Relaxed structures: Zr4TiN5

In Zr4TiN5, every Ti atom was replaced by Si, Nb or Mo. Each began in the structure of Zr4TiN5, and the atoms and the lattice relaxed within its symmetry.

Zr4TiN5 (R-3m), relaxed in rMS-RPBEl (VASP):
{"group": "R-3m", "cell": {"a": 3.207, "c": 39.142}, "sites": [["N", "3a", 0, 0, 0], ["N", "6c", 0, 0, 0.1968], ["N", "6c", 0, 0, 0.4019], ["Ti", "3b", 0, 0, 0.5], ["Zr", "6c", 0, 0, 0.1028], ["Zr", "6c", 0, 0, 0.2992]]}

Zr4TiN5 (R-3m), relaxed in WC (SIESTA):
{"group": "R-3m", "cell": {"a": 3.189, "c": 38.918}, "sites": [["N", "3a", 0, 0, 0], ["N", "6c", 0, 0, 0.1966], ["N", "6c", 0, 0, 0.4019], ["Ti", "3b", 0, 0, 0.5], ["Zr", "6c", 0, 0, 0.1029], ["Zr", "6c", 0, 0, 0.2992]]}

Zr4SiN5 (R-3m), relaxed in rMS-RPBEl (VASP):
{"group": "R-3m", "cell": {"a": 3.112, "c": 40.419}, "sites": [["N", "3a", 0, 0, 0], ["N", "6c", 0, 0, 0.191], ["N", "6c", 0, 0, 0.4008], ["Si", "3b", 0, 0, 0.5], ["Zr", "6c", 0, 0, 0.1003], ["Zr", "6c", 0, 0, 0.2988]]}

Zr4SiN5 (R-3m), relaxed in WC (SIESTA):
{"group": "R-3m", "cell": {"a": 3.107, "c": 40.135}, "sites": [["N", "3a", 0, 0, 0], ["N", "6c", 0, 0, 0.1915], ["N", "6c", 0, 0, 0.4009], ["Si", "3b", 0, 0, 0.5], ["Zr", "6c", 0, 0, 0.1003], ["Zr", "6c", 0, 0, 0.2988]]}

Zr4NbN5 (R-3m), relaxed in rMS-RPBEl (VASP):
{"group": "R-3m", "cell": {"a": 3.224, "c": 39.34}, "sites": [["N", "3a", 0, 0, 0], ["N", "6c", 0, 0, 0.1985], ["N", "6c", 0, 0, 0.4014], ["Nb", "3b", 0, 0, 0.5], ["Zr", "6c", 0, 0, 0.102], ["Zr", "6c", 0, 0, 0.2996]]}

Zr4NbN5 (R-3m), relaxed in WC (SIESTA):
{"group": "R-3m", "cell": {"a": 3.207, "c": 39.193}, "sites": [["N", "3a", 0, 0, 0], ["N", "6c", 0, 0, 0.1985], ["N", "6c", 0, 0, 0.4013], ["Nb", "3b", 0, 0, 0.5], ["Zr", "6c", 0, 0, 0.1017], ["Zr", "6c", 0, 0, 0.2996]]}

Zr4MoN5 (R-3m), relaxed in rMS-RPBEl (VASP):
{"group": "R-3m", "cell": {"a": 3.233, "c": 38.724}, "sites": [["Mo", "3b", 0, 0, 0.5], ["N", "3a", 0, 0, 0], ["N", "6c", 0, 0, 0.1978], ["N", "6c", 0, 0, 0.4027], ["Zr", "6c", 0, 0, 0.1036], ["Zr", "6c", 0, 0, 0.2993]]}

Zr4MoN5 (R-3m), relaxed in WC (SIESTA):
{"group": "R-3m", "cell": {"a": 3.21, "c": 38.678}, "sites": [["Mo", "3b", 0, 0, 0.5], ["N", "3a", 0, 0, 0], ["N", "6c", 0, 0, 0.1975], ["N", "6c", 0, 0, 0.4025], ["Zr", "6c", 0, 0, 0.1031], ["Zr", "6c", 0, 0, 0.2992]]}
